Relaxed structures: BaSrSe2O8

In BaSrSe2O8, every Se atom was replaced by S or Te. Each began in the structure of BaSrSe2O8, and the atoms and the lattice relaxed within its symmetry.

BaSrSe2O8 (R-3), relaxed in AM05 (VASP):
{"group": "R-3", "cell": {"a": 5.351, "c": 23.229}, "sites": [["Ba", "3a", 0, 0, 0], ["O", "6c", 0, 0, 0.3265], ["O", "18f", 0.0208, 0.3928, 0.4344], ["Se", "6c", 0, 0, 0.255], ["Sr", "3b", 0, 0, 0.5]]}

BaSrSe2O8 (R-3), relaxed in r2SCAN+D3(BJ) (our DFT code):
{"group": "R-3", "cell": {"a": 5.313, "c": 22.836}, "sites": [["Ba", "3a", 0, 0, 0], ["O", "6c", 0, 0, 0.327], ["O", "18f", 0.0201, 0.3974, 0.4347], ["Se", "6c", 0, 0, 0.2549], ["Sr", "3b", 0, 0, 0.5]]}

BaSrSe2O8 (R-3), relaxed in MS-PBEl (VASP):
{"group": "R-3", "cell": {"a": 5.433, "c": 23.743}, "sites": [["Ba", "3a", 0, 0, 0], ["O", "6c", 0, 0, 0.3249], ["O", "18f", 0.0246, 0.6308, 0.4344], ["Se", "6c", 0, 0, 0.2545], ["Sr", "3b", 0, 0, 0.5]]}

BaSrSe2O8 (R-3), relaxed in HISS+SOC (our DFT code):
{"group": "R-3", "cell": {"a": 5.333, "c": 23.127}, "sites": [["Ba", "3a", 0, 0, 0], ["O", "6c", 0, 0, 0.3247], ["O", "18f", 0.0289, 0.3968, 0.4343], ["Se", "6c", 0, 0, 0.2546], ["Sr", "3b", 0, 0, 0.5]]}

BaSrS2O8 (R-3), relaxed in PBEsol (our DFT code):
{"group": "R-3", "cell": {"a": 5.119, "c": 22.829}, "sites": [["Ba", "3a", 0, 0, 0], ["O", "6c", 0, 0, 0.32], ["O", "18f", 0.0385, 0.2924, 0.7666], ["S", "6c", 0, 0, 0.2548], ["Sr", "3b", 0, 0, 0.5]]}

BaSrS2O8 (R-3), relaxed in AM05 (VASP):
{"group": "R-3", "cell": {"a": 5.15, "c": 23.043}, "sites": [["Ba", "3a", 0, 0, 0], ["O", "6c", 0, 0, 0.3191], ["O", "18f", 0.0345, 0.2886, 0.7664], ["S", "6c", 0, 0, 0.2547], ["Sr", "3b", 0, 0, 0.5]]}

BaSrS2O8 (R-3), relaxed in r2SCAN+D3(BJ) (our DFT code):
{"group": "R-3", "cell": {"a": 5.124, "c": 22.716}, "sites": [["Ba", "3a", 0, 0, 0], ["O", "6c", 0, 0, 0.3197], ["O", "18f", 0.0416, 0.6247, 0.4336], ["S", "6c", 0, 0, 0.2545], ["Sr", "3b", 0, 0, 0.5]]}

BaSrS2O8 (R-3), relaxed in MS-PBEl (VASP):
{"group": "R-3", "cell": {"a": 5.223, "c": 23.528}, "sites": [["Ba", "3a", 0, 0, 0], ["O", "6c", 0, 0, 0.3174], ["O", "18f", 0.0312, 0.2835, 0.7664], ["S", "6c", 0, 0, 0.2542], ["Sr", "3b", 0, 0, 0.5]]}

BaSrS2O8 (R-3), relaxed in HISS+SOC (our DFT code):
{"group": "R-3", "cell": {"a": 5.138, "c": 23.034}, "sites": [["Ba", "3a", 0, 0, 0], ["O", "6c", 0, 0, 0.3179], ["O", "18f", 0.0328, 0.7484, 0.7664], ["S", "6c", 0, 0, 0.2543], ["Sr", "3b", 0, 0, 0.5]]}

BaSrTe2O8 (R-3), unstable to distortion according to a learned potential, relaxed in PBEsol (our DFT code):
{"group": "R-3", "cell": {"a": 5.571, "c": 22.431}, "sites": [["Ba", "3a", 0, 0, 0], ["O", "6c", 0, 0, 0.3355], ["O", "18f", 0.0006, 0.6242, 0.5634], ["Sr", "3b", 0, 0, 0.5], ["Te", "6c", 0, 0, 0.254]]}

BaSrTe2O8 (R-3), unstable to distortion according to a learned potential, relaxed in AM05 (VASP):
{"group": "R-3", "cell": {"a": 5.609, "c": 22.815}, "sites": [["Ba", "3a", 0, 0, 0], ["O", "6c", 0, 0, 0.3343], ["O", "18f", 0.0023, 0.3748, 0.4363], ["Sr", "3b", 0, 0, 0.5], ["Te", "6c", 0, 0, 0.254]]}

BaSrTe2O8 (R-3), unstable to distortion according to a learned potential, relaxed in r2SCAN+D3(BJ) (our DFT code):
{"group": "R-3", "cell": {"a": 5.586, "c": 22.236}, "sites": [["Ba", "3a", 0, 0, 0], ["O", "6c", 0, 0, 0.3354], ["O", "18f", 0.0016, 0.3795, 0.4369], ["Sr", "3b", 0, 0, 0.5], ["Te", "6c", 0, 0, 0.2537]]}

BaSrTe2O8 (R-3), unstable to distortion according to a learned potential, relaxed in MS-PBEl (VASP):
{"group": "R-3", "cell": {"a": 5.684, "c": 23.461}, "sites": [["Ba", "3a", 0, 0, 0], ["O", "6c", 0, 0, 0.332], ["O", "18f", 0.0067, 0.6316, 0.4361], ["Sr", "3b", 0, 0, 0.5], ["Te", "6c", 0, 0, 0.2536]]}

BaSrTe2O8 (R-3), unstable to distortion according to a learned potential, relaxed in HSE06 (our DFT code):
{"group": "R-3", "cell": {"a": 5.622, "c": 22.937}, "sites": [["Ba", "3a", 0, 0, 0], ["O", "6c", 0, 0, 0.3321], ["O", "18f", 0.0094, 0.3771, 0.4364], ["Sr", "3b", 0, 0, 0.5], ["Te", "6c", 0, 0, 0.2533]]}

BaSrTe2O8 (R-3), unstable to distortion according to a learned potential, relaxed in HISS+SOC (our DFT code):
{"group": "R-3", "cell": {"a": 5.606, "c": 22.551}, "sites": [["Ba", "3a", 0, 0, 0], ["O", "6c", 0, 0, 0.3329], ["O", "18f", 0.0109, 0.3799, 0.4364], ["Sr", "3b", 0, 0, 0.5], ["Te", "6c", 0, 0, 0.2535]]}

BaSrS2O8 (R-3), held on the lattice of BaSrSe2O8, relaxed in r2SCAN (our DFT code):
{"group": "R-3", "cell": {"a": 5.333, "c": 23.076}, "sites": [["Ba", "3a", 0, 0, 0], ["O", "6c", 0, 0, 0.3188], ["O", "18f", 0.0248, 0.7497, 0.7665], ["S", "6c", 0, 0, 0.2546], ["Sr", "3b", 0, 0, 0.5]]}

BaSrS2O8 (R-3), held on the lattice of BaSrSe2O8, relaxed in PBEsol (our DFT code):
{"group": "R-3", "cell": {"a": 5.307, "c": 22.966}, "sites": [["Ba", "3a", 0, 0, 0], ["O", "6c", 0, 0, 0.3197], ["O", "18f", 0.0245, 0.7467, 0.7664], ["S", "6c", 0, 0, 0.2549], ["Sr", "3b", 0, 0, 0.5]]}

BaSrS2O8 (R-3), held on the lattice of BaSrSe2O8, relaxed in AM05 (VASP):
{"group": "R-3", "cell": {"a": 5.35, "c": 23.238}, "sites": [["Ba", "3a", 0, 0, 0], ["O", "6c", 0, 0, 0.3185], ["O", "18f", 0.0194, 0.2729, 0.7664], ["S", "6c", 0, 0, 0.2545], ["Sr", "3b", 0, 0, 0.5]]}

BaSrS2O8 (R-3), held on the lattice of BaSrSe2O8, relaxed in r2SCAN+D3(BJ) (our DFT code):
{"group": "R-3", "cell": {"a": 5.314, "c": 22.831}, "sites": [["Ba", "3a", 0, 0, 0], ["O", "6c", 0, 0, 0.3196], ["O", "18f", 0.0282, 0.2774, 0.7665], ["S", "6c", 0, 0, 0.2548], ["Sr", "3b", 0, 0, 0.5]]}

BaSrS2O8 (R-3), held on the lattice of BaSrSe2O8, relaxed in MS-PBEl (VASP):
{"group": "R-3", "cell": {"a": 5.432, "c": 23.752}, "sites": [["Ba", "3a", 0, 0, 0], ["O", "6c", 0, 0, 0.3166], ["O", "18f", 0.0161, 0.2675, 0.7665], ["S", "6c", 0, 0, 0.2539], ["Sr", "3b", 0, 0, 0.5]]}

BaSrS2O8 (R-3), held on the lattice of BaSrSe2O8, relaxed in HSE06 (our DFT code):
{"group": "R-3", "cell": {"a": 5.357, "c": 23.361}, "sites": [["Ba", "3a", 0, 0, 0], ["O", "6c", 0, 0, 0.3171], ["O", "18f", 0.018, 0.7481, 0.7666], ["S", "6c", 0, 0, 0.254], ["Sr", "3b", 0, 0, 0.5]]}

BaSrS2O8 (R-3), held on the lattice of BaSrSe2O8, relaxed in HISS+SOC (our DFT code):
{"group": "R-3", "cell": {"a": 5.331, "c": 23.147}, "sites": [["Ba", "3a", 0, 0, 0], ["O", "6c", 0, 0, 0.3175], ["O", "18f", 0.0191, 0.7494, 0.7664], ["S", "6c", 0, 0, 0.2542], ["Sr", "3b", 0, 0, 0.5]]}
